Relaxed structures: WMo3S4Te4

In WMo3S4Te4, one S atom in 16 (site 3 of 4) was replaced by P, Cl or Se. All runs used one cell of 48 atoms, in which the atoms and the lattice relaxed.

WMo3S4Te4 (P3m1), relaxed in r2SCAN+rVV10:
{"group": "P3m1", "cell": {"a": 3.339, "c": 26.791}, "sites": [["Mo", "1a", 0, 0, 0.1131], ["Mo", "1c", "2/3", "1/3", 0.3862], ["Mo", "1c", "2/3", "1/3", 0.8642], ["S", "1a", 0, 0, 0.8081], ["S", "1a", 0, 0, 0.9205], ["S", "1c", "2/3", "1/3", 0.5801], ["S", "1c", "2/3", "1/3", 0.6928], ["Te", "1a", 0, 0, 0.3162], ["Te", "1a", 0, 0, 0.4562], ["Te", "1c", "2/3", "1/3", 0.0431], ["Te", "1c", "2/3", "1/3", 0.1831], ["W", "1a", 0, 0, 0.6364]]}

P substituting for S (site 3 of 4) in WMo3S4Te4 (P3m1), 1 in 16, spin-polarized, relaxed in r2SCAN+rVV10:
{"group": "P3m1", "cell": {"a": 6.681, "c": 26.661}, "sites": [["Mo", "1a", 0, 0, 0.8877], ["Mo", "1b", "1/3", "2/3", 0.1369], ["Mo", "1b", "1/3", "2/3", 0.6137], ["Mo", "3d", 0, 0.5, 0.8876], ["Mo", "3d", 0.3328, 0.1664, 0.136], ["Mo", "3d", "1/3", "1/6", 0.6137], ["P", "1a", 0, 0, 0.1927], ["S", "1a", 0, 0, 0.0798], ["S", "1b", "1/3", "2/3", 0.3058], ["S", "1b", "1/3", "2/3", 0.4189], ["S", "3d", 0.0038, 0.5019, 0.0801], ["S", "3d", 0.3324, 0.1662, 0.3057], ["S", "3d", 0.3336, 0.1668, 0.419], ["S", "3d", 0.5005, 0.0009, 0.1925], ["Te", "1a", 0, 0, 0.5433], ["Te", "1a", 0, 0, 0.6841], ["Te", "1b", "1/3", "2/3", 0.8172], ["Te", "1b", "1/3", "2/3", 0.9582], ["Te", "3d", 0, 0.5, 0.5433], ["Te", "3d", 0.3333, 0.1666, 0.8172], ["Te", "3d", 0.3334, 0.1667, 0.9582], ["Te", "3d", 0.5, 0, 0.6841], ["W", "1a", 0, 0, 0.3625], ["W", "3d", 0.5001, 0.0001, 0.3623]]}

P substituting for S (site 3 of 4) in WMo3S4Te4 (P3m1), 1 in 16, spin-polarized, relaxed in rVV10:
{"group": "P3m1", "cell": {"a": 6.782, "c": 26.74}, "sites": [["Mo", "1a", 0, 0, 0.888], ["Mo", "1b", "1/3", "2/3", 0.1372], ["Mo", "1b", "1/3", "2/3", 0.6132], ["Mo", "3d", 0, 0.5, 0.888], ["Mo", "3d", 0.3326, 0.1663, 0.1362], ["Mo", "3d", 0.3333, 0.1667, 0.6132], ["P", "1a", 0, 0, 0.1934], ["S", "1a", 0, 0, 0.0794], ["S", "1b", "1/3", "2/3", 0.3051], ["S", "1b", "1/3", "2/3", 0.4194], ["S", "3d", 0.0038, 0.5019, 0.0797], ["S", "3d", 0.3324, 0.1662, 0.3051], ["S", "3d", 0.3336, 0.1668, 0.4195], ["S", "3d", 0.5004, 0.0009, 0.1932], ["Te", "1a", 0, 0, 0.5418], ["Te", "1a", 0, 0, 0.6846], ["Te", "1b", "1/3", "2/3", 0.8166], ["Te", "1b", "1/3", "2/3", 0.9596], ["Te", "3d", 0, 0.5, 0.5418], ["Te", "3d", 0.3333, 0.1666, 0.8166], ["Te", "3d", 0.3335, 0.1667, 0.9597], ["Te", "3d", 0.5, 0, 0.6846], ["W", "1a", 0, 0, 0.3625], ["W", "3d", 0.5001, 0.0001, 0.3622]]}

Cl substituting for S (site 3 of 4) in WMo3S4Te4 (P3m1), 1 in 16, spin-polarized, relaxed in r2SCAN+rVV10:
{"group": "P3m1", "cell": {"a": 6.701, "c": 26.738}, "sites": [["Cl", "1a", 0, 0, 0.195], ["Mo", "1a", 0, 0, 0.8869], ["Mo", "1b", "1/3", "2/3", 0.1349], ["Mo", "1b", "1/3", "2/3", 0.6139], ["Mo", "3d", 0.3334, 0.1667, 0.6139], ["Mo", "3d", 0.3421, 0.171, 0.1356], ["Mo", "3d", 0.5001, 0.0001, 0.8869], ["S", "1a", 0, 0, 0.0817], ["S", "1b", "1/3", "2/3", 0.3072], ["S", "1b", "1/3", "2/3", 0.4199], ["S", "3d", 0.0005, 0.5002, 0.1909], ["S", "3d", 0.3333, 0.1667, 0.4199], ["S", "3d", 0.3335, 0.1667, 0.3072], ["S", "3d", 0.5015, 0.0029, 0.0791], ["Te", "1a", 0, 0, 0.544], ["Te", "1a", 0, 0, 0.6838], ["Te", "1b", "1/3", "2/3", 0.817], ["Te", "1b", "1/3", "2/3", 0.9568], ["Te", "3d", 0, 0.5, 0.6838], ["Te", "3d", 0.3332, 0.1666, 0.9568], ["Te", "3d", 0.3334, 0.1667, 0.817], ["Te", "3d", 0.5, 0, 0.544], ["W", "1a", 0, 0, 0.3635], ["W", "3d", 0.0001, 0.5001, 0.3635]]}

Cl substituting for S (site 3 of 4) in WMo3S4Te4 (P3m1), 1 in 16, spin-polarized, relaxed in rVV10:
{"group": "P3m1", "cell": {"a": 6.804, "c": 26.774}, "sites": [["Cl", "1a", 0, 0, 0.1964], ["Mo", "1a", 0, 0, 0.8875], ["Mo", "1b", "1/3", "2/3", 0.1353], ["Mo", "1b", "1/3", "2/3", 0.6132], ["Mo", "3d", 0.3333, 0.1667, 0.6132], ["Mo", "3d", 0.3425, 0.1713, 0.136], ["Mo", "3d", 0.5001, 0.0001, 0.8876], ["S", "1a", 0, 0, 0.0817], ["S", "1b", "1/3", "2/3", 0.3061], ["S", "1b", "1/3", "2/3", 0.4201], ["S", "3d", 0.0003, 0.5001, 0.192], ["S", "3d", 0.3333, 0.1667, 0.4201], ["S", "3d", 0.3336, 0.1668, 0.3061], ["S", "3d", 0.5014, 0.0028, 0.0789], ["Te", "1a", 0, 0, 0.5422], ["Te", "1a", 0, 0, 0.6843], ["Te", "1b", "1/3", "2/3", 0.8165], ["Te", "1b", "1/3", "2/3", 0.9585], ["Te", "3d", 0, 0.5, 0.6843], ["Te", "3d", 0.3332, 0.1666, 0.9586], ["Te", "3d", 0.3334, 0.1667, 0.8165], ["Te", "3d", 0.5, 0, 0.5422], ["W", "1a", 0, 0, 0.363], ["W", "3d", 0.0001, 0.5001, 0.363]]}

Se substituting for S (site 3 of 4) in WMo3S4Te4 (P3m1), 1 in 16, relaxed in r2SCAN+rVV10:
{"group": "P3m1", "cell": {"a": 6.687, "c": 26.839}, "sites": [["Mo", "1a", 0, 0, 0.8864], ["Mo", "1b", "1/3", "2/3", 0.1346], ["Mo", "1b", "1/3", "2/3", 0.6141], ["Mo", "3d", 0.3333, 0.1667, 0.6141], ["Mo", "3d", 0.3372, 0.1686, 0.1345], ["Mo", "3d", 0.5, 0.0001, 0.8864], ["S", "1a", 0, 0, 0.0795], ["S", "1b", "1/3", "2/3", 0.3082], ["S", "1b", "1/3", "2/3", 0.4208], ["S", "3d", 0.0006, 0.5003, 0.0782], ["S", "3d", 0.3333, 0.1666, 0.4207], ["S", "3d", 0.3338, 0.1669, 0.3083], ["S", "3d", 0.5001, 0.0003, 0.1906], ["Se", "1a", 0, 0, 0.1961], ["Te", "1a", 0, 0, 0.5443], ["Te", "1a", 0, 0, 0.6839], ["Te", "1b", "1/3", "2/3", 0.8166], ["Te", "1b", "1/3", "2/3", 0.9561], ["Te", "3d", 0, 0.5, 0.6839], ["Te", "3d", 0.3333, 0.1666, 0.9562], ["Te", "3d", 0.3333, 0.1667, 0.8166], ["Te", "3d", 0.5, 0, 0.5443], ["W", "1a", 0, 0, 0.3644], ["W", "3d", 0.0001, 0.5001, 0.3645]]}

Se substituting for S (site 3 of 4) in WMo3S4Te4 (P3m1), 1 in 16, relaxed in rVV10:
{"group": "P3m1", "cell": {"a": 6.79, "c": 26.881}, "sites": [["Mo", "1a", 0, 0, 0.8871], ["Mo", "1b", "1/3", "2/3", 0.1351], ["Mo", "1b", "1/3", "2/3", 0.6134], ["Mo", "3d", 0.3333, 0.1667, 0.6134], ["Mo", "3d", 0.3376, 0.1688, 0.135], ["Mo", "3d", 0.5001, 0.0001, 0.8871], ["S", "1a", 0, 0, 0.0796], ["S", "1b", "1/3", "2/3", 0.307], ["S", "1b", "1/3", "2/3", 0.4208], ["S", "3d", 0.0007, 0.5004, 0.0781], ["S", "3d", 0.3333, 0.1666, 0.4208], ["S", "3d", 0.3338, 0.1669, 0.3071], ["S", "3d", 0.5001, 0.0003, 0.1917], ["Se", "1a", 0, 0, 0.1975], ["Te", "1a", 0, 0, 0.5426], ["Te", "1a", 0, 0, 0.6843], ["Te", "1b", "1/3", "2/3", 0.8162], ["Te", "1b", "1/3", "2/3", 0.9579], ["Te", "3d", 0, 0.5, 0.6843], ["Te", "3d", 0.3333, 0.1666, 0.958], ["Te", "3d", 0.3333, 0.1667, 0.8162], ["Te", "3d", 0.5, 0, 0.5425], ["W", "1a", 0, 0, 0.3639], ["W", "3d", 0.0002, 0.5001, 0.3639]]}
